Relaxed structures: SrTa2O6

One point defect at a time was put into SrTa2O6: Sr vacancy; Ta vacancy; Sr interstitial. The perfect cell has 36 atoms. Its lattice was held, and the atoms relaxed.

A neutral Sr vacancy in SrTa2O6 (P4/mmm), 36-atom cell, relaxed in r2SCAN:
{"group": "I4/mmm", "cell": {"a": 7.866, "c": 15.94}, "sites": [["O", "8f", 0.25, 0.25, 0.25], ["O", "8h", 0.2443, 0.2443, 0.5], ["O", "16n", 0, 0.2477, 0.3829], ["O", "16n", 0, 0.2586, 0.119], ["Sr", "2b", 0, 0, 0.5], ["Sr", "4c", 0, 0.5, 0], ["Ta", "16m", 0.2473, 0.2473, 0.1295]]}

A neutral Sr vacancy in SrTa2O6 (P4/mmm), 36-atom cell, relaxed in PBEsol:
{"group": "I4/mmm", "cell": {"a": 7.858, "c": 15.897}, "sites": [["O", "8f", 0.25, 0.25, 0.25], ["O", "8h", 0.2443, 0.2443, 0.5], ["O", "16n", 0, 0.2474, 0.3833], ["O", "16n", 0, 0.259, 0.1186], ["Sr", "2b", 0, 0, 0.5], ["Sr", "4c", 0, 0.5, 0], ["Ta", "16m", 0.2475, 0.2475, 0.1291]]}

A neutral Ta vacancy in SrTa2O6 (P4/mmm), 36-atom cell, spin-polarized, relaxed in r2SCAN:
35
Lattice="0 7.8657 0 -7.8657 0 0 3.9329 3.9329 7.9699" pbc="T T T"
Sr -7.8 7.815 0.031
O -2.333 1.929 0.147
O -5.921 5.709 0.06
O -1.889 5.93 0.108
O -5.497 2.165 0.283
O -0.034 1.887 1.633
O -5.284 2.624 1.588
O -5.774 7.788 1.752
O -6.022 3.659 1.877
O -1.994 3.885 1.89
O -3.928 5.729 1.852
Ta -1.74 1.943 2.036
O 0.027 5.837 2.016
Ta -1.942 5.87 2.009
O -2.107 7.852 2.016
Ta -5.835 6.058 2.059
O -1.958 2.044 4.009
O -2.139 5.777 4.006
O -5.763 5.889 4.037
O -5.81 9.801 3.996
Ta 2.022 9.84 5.716
Ta -1.976 5.901 5.779
Ta 1.969 5.885 5.875
Ta -1.943 9.837 5.865
O -0.017 5.9 5.997
O -1.951 7.843 6.053
O -3.879 9.854 6.138
O 0.019 9.857 6.141
O 2.014 3.958 6.161
O 2.019 7.845 6.185
O -1.941 3.972 6.309
O -3.895 5.898 6.374
Sr 0.131 7.982 7.843
Sr -3.901 7.915 7.957
Sr 0.047 11.767 7.958

A neutral Ta vacancy in SrTa2O6 (P4/mmm), 36-atom cell, spin-polarized, relaxed in PBEsol:
35
Lattice="0 7.8575 0 -7.8575 0 0 3.9288 3.9288 7.9486" pbc="T T T"
Sr -7.79 7.792 0.03
O -2.344 1.93 0.138
O -5.92 5.697 0.052
O -1.881 5.918 0.099
O -5.449 2.153 0.29
O -0.026 1.876 1.595
O -5.274 2.659 1.587
O -5.768 7.772 1.732
O -6.058 3.675 1.845
O -3.923 5.712 1.843
O -1.985 3.878 1.885
Ta -1.733 1.938 2.022
O 0.026 5.83 2.011
Ta -1.941 5.862 2.006
O -2.107 7.842 1.999
Ta -5.832 6.037 2.055
O -1.935 2.034 3.994
O -2.138 5.779 4.001
O -5.761 5.886 4.031
O -5.815 9.8 3.981
Ta 2.017 9.832 5.709
Ta -1.977 5.897 5.783
Ta 1.965 5.878 5.878
Ta -1.938 9.829 5.859
O -0.02 5.891 5.986
O -1.949 7.835 6.046
O -3.875 9.843 6.113
O 0.021 9.849 6.137
O 2.013 3.951 6.153
O 2.014 7.84 6.172
O -1.941 3.966 6.305
O -3.894 5.892 6.375
Sr 0.139 7.978 7.82
Sr -3.907 7.918 7.927
Sr 0.047 11.751 7.943

A neutral Sr interstitial in SrTa2O6 (P4/mmm), 36-atom cell, spin-polarized, relaxed in r2SCAN:
{"group": "I4/mmm", "cell": {"a": 7.866, "c": 15.94}, "sites": [["O", "8f", 0.25, 0.25, 0.25], ["O", "8h", 0.24, 0.24, 0], ["O", "16n", 0, 0.2435, 0.1298], ["O", "16n", 0, 0.2514, 0.3687], ["Sr", "2a", 0, 0, 0], ["Sr", "4d", 0, 0.5, 0.25], ["Sr", "4e", 0, 0, 0.2499], ["Ta", "16m", 0.2477, 0.2477, 0.3787]]}

A neutral Sr interstitial in SrTa2O6 (P4/mmm), 36-atom cell, spin-polarized, relaxed in PBEsol:
{"group": "I4/mmm", "cell": {"a": 7.858, "c": 15.897}, "sites": [["O", "8f", 0.25, 0.25, 0.25], ["O", "8h", 0.2392, 0.2392, 0.5], ["O", "16n", 0, 0.2434, 0.3698], ["O", "16n", 0, 0.2515, 0.1314], ["Sr", "2b", 0, 0, 0.5], ["Sr", "4d", 0, 0.5, 0.25], ["Sr", "4e", 0, 0, 0.2499], ["Ta", "16m", 0.248, 0.248, 0.1217]]}
